Relaxed structures: Hf3ZrC4

In Hf3ZrC4, every Hf atom was replaced by Ti or Ta. Each began in the structure of Hf3ZrC4, and the atoms and the lattice relaxed within its symmetry.

Hf3ZrC4 (P-6m2), relaxed in r2SCAN (our DFT code):
{"group": "P-6m2", "cell": {"a": 3.326, "c": 10.516}, "sites": [["C", "2i", "2/3", "1/3", 0.1237], ["C", "2i", "2/3", "1/3", 0.3712], ["Hf", "1a", 0, 0, 0], ["Hf", "2h", "1/3", "2/3", 0.2488], ["Zr", "1b", 0, 0, 0.5]]}

Hf3ZrC4 (P-6m2), relaxed in PBEsol (our DFT code):
{"group": "P-6m2", "cell": {"a": 3.317, "c": 10.344}, "sites": [["C", "2i", "2/3", "1/3", 0.1239], ["C", "2i", "2/3", "1/3", 0.3715], ["Hf", "1a", 0, 0, 0], ["Hf", "2h", "1/3", "2/3", 0.2488], ["Zr", "1b", 0, 0, 0.5]]}

Hf3ZrC4 (P-6m2), relaxed in rVV10 (VASP):
{"group": "P-6m2", "cell": {"a": 3.353, "c": 10.613}, "sites": [["C", "2i", "2/3", "1/3", 0.1239], ["C", "2i", "2/3", "1/3", 0.3717], ["Hf", "1a", 0, 0, 0], ["Hf", "2h", "1/3", "2/3", 0.249], ["Zr", "1b", 0, 0, 0.5]]}

Hf3ZrC4 (P-6m2), relaxed in TM (VASP):
{"group": "P-6m2", "cell": {"a": 3.323, "c": 10.374}, "sites": [["C", "2i", "2/3", "1/3", 0.1236], ["C", "2i", "2/3", "1/3", 0.3708], ["Hf", "1a", 0, 0, 0], ["Hf", "2h", "1/3", "2/3", 0.2485], ["Zr", "1b", 0, 0, 0.5]]}

Ti3ZrC4 (P-6m2), unstable to distortion according to a learned potential, relaxed in r2SCAN (our DFT code):
{"group": "P-6m2", "cell": {"a": 3.212, "c": 9.687}, "sites": [["C", "2i", "2/3", "1/3", 0.1145], ["C", "2i", "2/3", "1/3", 0.3528], ["Ti", "1a", 0, 0, 0], ["Ti", "2h", "1/3", "2/3", 0.2396], ["Zr", "1b", 0, 0, 0.5]]}

Ti3ZrC4 (P-6m2), unstable to distortion according to a learned potential, relaxed in PBEsol (our DFT code):
{"group": "P-6m2", "cell": {"a": 3.196, "c": 9.546}, "sites": [["C", "2i", "2/3", "1/3", 0.1163], ["C", "2i", "2/3", "1/3", 0.3525], ["Ti", "1a", 0, 0, 0], ["Ti", "2h", "1/3", "2/3", 0.239], ["Zr", "1b", 0, 0, 0.5]]}

Ti3ZrC4 (P-6m2), unstable to distortion according to a learned potential, relaxed in rVV10 (VASP):
{"group": "P-6m2", "cell": {"a": 3.235, "c": 9.772}, "sites": [["C", "2i", "2/3", "1/3", 0.1155], ["C", "2i", "2/3", "1/3", 0.3533], ["Ti", "1a", 0, 0, 0], ["Ti", "2h", "1/3", "2/3", 0.2396], ["Zr", "1b", 0, 0, 0.5]]}

Ta3ZrC4 (P-6m2), relaxed in PBEsol (our DFT code):
{"group": "P-6m2", "cell": {"a": 3.127, "c": 10.686}, "sites": [["C", "2i", "2/3", "1/3", 0.1222], ["C", "2i", "2/3", "1/3", 0.3657], ["Ta", "1a", 0, 0, 0], ["Ta", "2h", "1/3", "2/3", 0.2468], ["Zr", "1b", 0, 0, 0.5]]}

Ta3ZrC4 (P-6m2), relaxed in rVV10 (VASP):
{"group": "P-6m2", "cell": {"a": 3.172, "c": 10.905}, "sites": [["C", "2i", "2/3", "1/3", 0.1222], ["C", "2i", "2/3", "1/3", 0.3661], ["Ta", "1a", 0, 0, 0], ["Ta", "2h", "1/3", "2/3", 0.2474], ["Zr", "1b", 0, 0, 0.5]]}

Ta3ZrC4 (P-6m2), relaxed in TM (VASP):
{"group": "P-6m2", "cell": {"a": 3.136, "c": 10.729}, "sites": [["C", "2i", "2/3", "1/3", 0.1221], ["C", "2i", "2/3", "1/3", 0.3656], ["Ta", "1a", 0, 0, 0], ["Ta", "2h", "1/3", "2/3", 0.2466], ["Zr", "1b", 0, 0, 0.5]]}

Ti3ZrC4 (P-6m2), held on the lattice of Hf3ZrC4, relaxed in r2SCAN (our DFT code):
{"group": "P-6m2", "cell": {"a": 3.326, "c": 10.516}, "sites": [["C", "2i", "2/3", "1/3", 0.1117], ["C", "2i", "2/3", "1/3", 0.3549], ["Ti", "1a", 0, 0, 0], ["Ti", "2h", "1/3", "2/3", 0.2425], ["Zr", "1b", 0, 0, 0.5]]}

Ti3ZrC4 (P-6m2), held on the lattice of Hf3ZrC4, relaxed in PBEsol (our DFT code):
{"group": "P-6m2", "cell": {"a": 3.317, "c": 10.344}, "sites": [["C", "2i", "2/3", "1/3", 0.1146], ["C", "2i", "2/3", "1/3", 0.3552], ["Ti", "1a", 0, 0, 0], ["Ti", "2h", "1/3", "2/3", 0.2412], ["Zr", "1b", 0, 0, 0.5]]}

Ti3ZrC4 (P-6m2), held on the lattice of Hf3ZrC4, relaxed in rVV10 (VASP):
{"group": "P-6m2", "cell": {"a": 3.353, "c": 10.613}, "sites": [["C", "2i", "2/3", "1/3", 0.1141], ["C", "2i", "2/3", "1/3", 0.3557], ["Ti", "1a", 0, 0, 0], ["Ti", "2h", "1/3", "2/3", 0.2423], ["Zr", "1b", 0, 0, 0.5]]}
